Relaxed structures: Sn3GeSi2N8

Biaxial strain was applied to Sn3GeSi2N8 in the (010) plane. Positive strain is tensile. Indices refer to the conventional cell of the ordered crystal (Pm). The atoms and the rest of the lattice relaxed, so that the only stress is the imposed one.

Sn3GeSi2N8 (Pm), -1.5% biaxial strain in the (010) plane, relaxed in PBEsol (VASP):
{"group": "Pm", "cell": {"a": 8.123, "b": 3.2, "c": 8.179, "beta": 118.72}, "sites": [["Ge", "1b", 0.1496, 0.5, 0.7576], ["N", "1a", 0.0134, 0, 0.6922], ["N", "1a", 0.353, 0, 0.3634], ["N", "1a", 0.6632, 0, 0.004], ["N", "1a", 0.6986, 0, 0.3509], ["N", "1b", 0.2887, 0.5, 0.0104], ["N", "1b", 0.319, 0.5, 0.6736], ["N", "1b", 0.7139, 0.5, 0.656], ["N", "1b", 0.9457, 0.5, 0.2765], ["Si", "1a", 0.7694, 0, 0.5872], ["Si", "1a", 0.8315, 0, 0.2392], ["Sn", "1a", 0.4239, 0, 0.1572], ["Sn", "1b", 0.2313, 0.5, 0.3992], ["Sn", "1b", 0.5988, 0.5, 0.8328]]}

Sn3GeSi2N8 (Pm), -0.75% biaxial strain in the (010) plane, relaxed in PBEsol (VASP):
{"group": "Pm", "cell": {"a": 8.185, "b": 3.189, "c": 8.242, "beta": 118.72}, "sites": [["Ge", "1b", 0.1519, 0.5, 0.7581], ["N", "1a", 0.0141, 0, 0.6918], ["N", "1a", 0.3464, 0, 0.3589], ["N", "1a", 0.6664, 0, 0.0042], ["N", "1a", 0.6973, 0, 0.3508], ["N", "1b", 0.2936, 0.5, 0.0089], ["N", "1b", 0.32, 0.5, 0.6737], ["N", "1b", 0.7137, 0.5, 0.6553], ["N", "1b", 0.9448, 0.5, 0.2797], ["Si", "1a", 0.7711, 0, 0.5871], ["Si", "1a", 0.8296, 0, 0.2393], ["Sn", "1a", 0.4233, 0, 0.1594], ["Sn", "1b", 0.2287, 0.5, 0.4001], ["Sn", "1b", 0.5991, 0.5, 0.8325]]}

Sn3GeSi2N8 (Pm), +0.75% biaxial strain in the (010) plane, relaxed in PBEsol (VASP):
{"group": "Pm", "cell": {"a": 8.309, "b": 3.168, "c": 8.366, "beta": 118.72}, "sites": [["Ge", "1b", 0.1559, 0.5, 0.7598], ["N", "1a", 0.0156, 0, 0.6922], ["N", "1a", 0.3332, 0, 0.3497], ["N", "1a", 0.6723, 0, 0.0045], ["N", "1a", 0.6954, 0, 0.3508], ["N", "1b", 0.3044, 0.5, 0.0068], ["N", "1b", 0.3214, 0.5, 0.6739], ["N", "1b", 0.7134, 0.5, 0.6541], ["N", "1b", 0.9429, 0.5, 0.2847], ["Si", "1a", 0.7738, 0, 0.587], ["Si", "1a", 0.8263, 0, 0.2392], ["Sn", "1a", 0.4223, 0, 0.1637], ["Sn", "1b", 0.2238, 0.5, 0.4018], ["Sn", "1b", 0.5994, 0.5, 0.832]]}

Sn3GeSi2N8 (Pm), +1.5% biaxial strain in the (010) plane, relaxed in PBEsol (VASP):
{"group": "Pm", "cell": {"a": 8.371, "b": 3.159, "c": 8.428, "beta": 118.72}, "sites": [["Ge", "1b", 0.1578, 0.5, 0.7608], ["N", "1a", 0.0163, 0, 0.6925], ["N", "1a", 0.3267, 0, 0.3449], ["N", "1a", 0.6748, 0, 0.0047], ["N", "1a", 0.6946, 0, 0.3508], ["N", "1b", 0.3096, 0.5, 0.0061], ["N", "1b", 0.322, 0.5, 0.6738], ["N", "1b", 0.7134, 0.5, 0.6537], ["N", "1b", 0.942, 0.5, 0.2867], ["Si", "1a", 0.775, 0, 0.587], ["Si", "1a", 0.8248, 0, 0.2391], ["Sn", "1a", 0.4219, 0, 0.1655], ["Sn", "1b", 0.2216, 0.5, 0.4025], ["Sn", "1b", 0.5995, 0.5, 0.8319]]}

Sn3GeSi2N8 (Pm), +1.5% biaxial strain in the (010) plane, other dimensions held, relaxed in PBEsol (VASP):
{"group": "Pm", "cell": {"a": 8.371, "b": 3.178, "c": 8.428, "beta": 118.72}, "sites": [["Ge", "1b", 0.1582, 0.5, 0.7612], ["N", "1a", 0.0171, 0, 0.6937], ["N", "1a", 0.3239, 0, 0.3433], ["N", "1a", 0.6757, 0, 0.0041], ["N", "1a", 0.6944, 0, 0.3508], ["N", "1b", 0.3114, 0.5, 0.0067], ["N", "1b", 0.3221, 0.5, 0.6739], ["N", "1b", 0.7137, 0.5, 0.6534], ["N", "1b", 0.9412, 0.5, 0.2866], ["Si", "1a", 0.7755, 0, 0.5872], ["Si", "1a", 0.8245, 0, 0.2389], ["Sn", "1a", 0.4213, 0, 0.1657], ["Sn", "1b", 0.221, 0.5, 0.4022], ["Sn", "1b", 0.6, 0.5, 0.8322]]}
